Computed properties of LiRuO3 (R-3)

LiRuO3 was built from KRuO3 (R-3) by replacing K by Li.

Structure relaxed by r2SCAN in the program VASP. Also run on that structure: the hybrid HSE06 (VASP). Relaxed separately: the machine-learned potential SevenNet-l3i5.

Computing times, on virtual CPUs of a shared Intel Xeon server
Method | k-points | One run
r2SCAN (VASP) | 8×8×8 | not given
HSE06 (VASP) | 4×4×4 | not given
SevenNet-l3i5 | n/a | under 1 s on 1 CPU
PBEsol+DMFT (w2dynamics) | 8×8×8 | 9.1 min on 8 CPUs
One run is the wall time to compute the 10-atom cell from scratch, at fixed geometry with those k-points, plus any analysis of its bands, orbitals and charges, which differs between methods. DMFT's k-points and times are for primitive cells, which can have fewer atoms, and one run covers its bands and all the iterations of its loop.

The crystal is trigonal (R-3). Its primitive cell in JSON:
{"lattice_angstrom": [[-2.5811, -1.4902, -4.5589], [0.0, 2.9804, -4.5589], [2.5811, -1.4902, -4.5589]], "species": ["O", "O", "O", "O", "O", "O", "Li", "Li", "Ru", "Ru"], "fractional": [[0.4541, 0.7071, 0.0671], [0.5459, 0.2929, 0.9329], [0.7071, 0.0671, 0.4541], [0.2929, 0.9329, 0.5459], [0.0671, 0.4541, 0.7071], [0.9329, 0.5459, 0.2929], [0.866, 0.866, 0.866], [0.134, 0.134, 0.134], [0.6624, 0.6624, 0.6624], [0.3376, 0.3376, 0.3376]]}

Li has 6 O at 2.08 to 2.32 Å; Ru has 6 O at 1.93 Å.

Method | Band gap (eV) | Formation energy (eV/atom) | Volume per atom (Å³)
r2SCAN | 0.03 | −1.411 | 10.52
HSE06 | 0.24 | n/a | n/a
SevenNet-l3i5 | n/a | −1.242 | 10.95

The r2SCAN gap is so narrow that the bands may be crossed or inverted. Dynamical mean-field theory (PBEsol+DMFT in w2dynamics; U = 4.8 eV and J = 0.62 eV on Ru d; a static U of 8 eV on O p) describes the paramagnet at 600 K. Such results depend on U and J, and some true Mott insulators stay metals. The paramagnet is a bad metal, in which d electrons of Ru scatter too strongly to form quasiparticles, so it has no mass enhancement. It has unscreened d moments of up to 1.3 μB.

At 0 K, SevenNet-l3i5 finds it unstable against strain.